Relaxed structures: In3AlO6

In In3AlO6, one Al atom in 4 (site 1 of 2) was replaced by Zn, Ga or Cd. All runs used one cell of 40 atoms, in which the atoms and the lattice relaxed.

In3AlO6 (R-3), relaxed in r2SCAN (VASP):
{"group": "R-3", "cell": {"a": 8.862, "c": 10.474}, "sites": [["Al", "3a", 0, 0, 0], ["Al", "3b", 0, 0, 0.5], ["In", "18f", 0.0421, 0.267, 0.2066], ["O", "18f", 0.0244, 0.1974, 0.4031], ["O", "18f", 0.0264, 0.1827, 0.8881]]}

In3AlO6 (R-3), relaxed in PBEsol (Quantum ESPRESSO):
{"group": "R-3", "cell": {"a": 8.836, "c": 10.474}, "sites": [["Al", "3a", 0, 0, 0], ["Al", "3b", 0, 0, 0.5], ["In", "18f", 0.0422, 0.2667, 0.2071], ["O", "18f", 0.0246, 0.1986, 0.4033], ["O", "18f", 0.0266, 0.1832, 0.8873]]}

Zn substituting for Al (site 1 of 2) in In3AlO6 (R-3), 1 in 4, spin-polarized, relaxed in r2SCAN (VASP):
{"group": "R-3", "cell": {"a": 8.9, "c": 21.06}, "sites": [["Al", "3b", 0, 0, 0.5], ["Al", "6c", 0, 0, 0.2503], ["In", "18f", 0.042, 0.2673, 0.8959], ["In", "18f", 0.0443, 0.2666, 0.3968], ["O", "18f", 0.0241, 0.1975, 0.2986], ["O", "18f", 0.0242, 0.1813, 0.5556], ["O", "18f", 0.0249, 0.1961, 0.7982], ["O", "18f", 0.0278, 0.1894, 0.0607], ["Zn", "3a", 0, 0, 0]]}

Zn substituting for Al (site 1 of 2) in In3AlO6 (R-3), 1 in 4, spin-polarized, relaxed in PBEsol (Quantum ESPRESSO):
{"group": "R-3", "cell": {"a": 8.868, "c": 21.064}, "sites": [["Al", "3b", 0, 0, 0.5], ["Al", "6c", 0, 0, 0.2504], ["In", "18f", 0.042, 0.2669, 0.8957], ["In", "18f", 0.0442, 0.2666, 0.3966], ["O", "18f", 0.0242, 0.1987, 0.2985], ["O", "18f", 0.0242, 0.1818, 0.556], ["O", "18f", 0.0251, 0.1973, 0.7981], ["O", "18f", 0.028, 0.1895, 0.0609], ["Zn", "3a", 0, 0, 0]]}

Ga substituting for Al (site 1 of 2) in In3AlO6 (R-3), 1 in 4, relaxed in r2SCAN (VASP):
{"group": "R-3", "cell": {"a": 8.883, "c": 21.042}, "sites": [["Al", "3b", 0, 0, 0.5], ["Al", "6c", 0, 0, 0.2501], ["Ga", "3a", 0, 0, 0], ["In", "18f", 0.0421, 0.2679, 0.8958], ["In", "18f", 0.0434, 0.2667, 0.3967], ["O", "18f", 0.0241, 0.1975, 0.2985], ["O", "18f", 0.0245, 0.1967, 0.7982], ["O", "18f", 0.0253, 0.1819, 0.5558], ["O", "18f", 0.0272, 0.1862, 0.0587]]}

Ga substituting for Al (site 1 of 2) in In3AlO6 (R-3), 1 in 4, relaxed in PBEsol (Quantum ESPRESSO):
{"group": "R-3", "cell": {"a": 8.855, "c": 21.046}, "sites": [["Al", "3b", 0, 0, 0.5], ["Al", "6c", 0, 0, 0.2501], ["Ga", "3a", 0, 0, 0], ["In", "18f", 0.0422, 0.2676, 0.8956], ["In", "18f", 0.0434, 0.2664, 0.3965], ["O", "18f", 0.0242, 0.1987, 0.2984], ["O", "18f", 0.0246, 0.198, 0.7981], ["O", "18f", 0.0256, 0.1825, 0.5561], ["O", "18f", 0.0274, 0.1865, 0.059]]}

Cd substituting for Al (site 1 of 2) in In3AlO6 (R-3), 1 in 4, spin-polarized, relaxed in r2SCAN (VASP):
{"group": "R-3", "cell": {"a": 8.933, "c": 21.369}, "sites": [["Al", "3b", 0, 0, 0.5], ["Al", "6c", 0, 0, 0.2509], ["Cd", "3a", 0, 0, 0], ["In", "18f", 0.0415, 0.2699, 0.8931], ["In", "18f", 0.0461, 0.2664, 0.3965], ["O", "18f", 0.0202, 0.1789, 0.5552], ["O", "18f", 0.0232, 0.1981, 0.2989], ["O", "18f", 0.0254, 0.1942, 0.7974], ["O", "18f", 0.029, 0.1956, 0.0677]]}

Cd substituting for Al (site 1 of 2) in In3AlO6 (R-3), 1 in 4, spin-polarized, relaxed in PBEsol (Quantum ESPRESSO):
{"group": "R-3", "cell": {"a": 8.901, "c": 21.358}, "sites": [["Al", "3b", 0, 0, 0.5], ["Al", "6c", 0, 0, 0.2511], ["Cd", "3a", 0, 0, 0], ["In", "18f", 0.0416, 0.2696, 0.893], ["In", "18f", 0.0458, 0.2663, 0.3963], ["O", "18f", 0.0203, 0.1794, 0.5556], ["O", "18f", 0.0235, 0.1993, 0.2989], ["O", "18f", 0.0256, 0.1955, 0.7973], ["O", "18f", 0.0292, 0.1953, 0.0676]]}
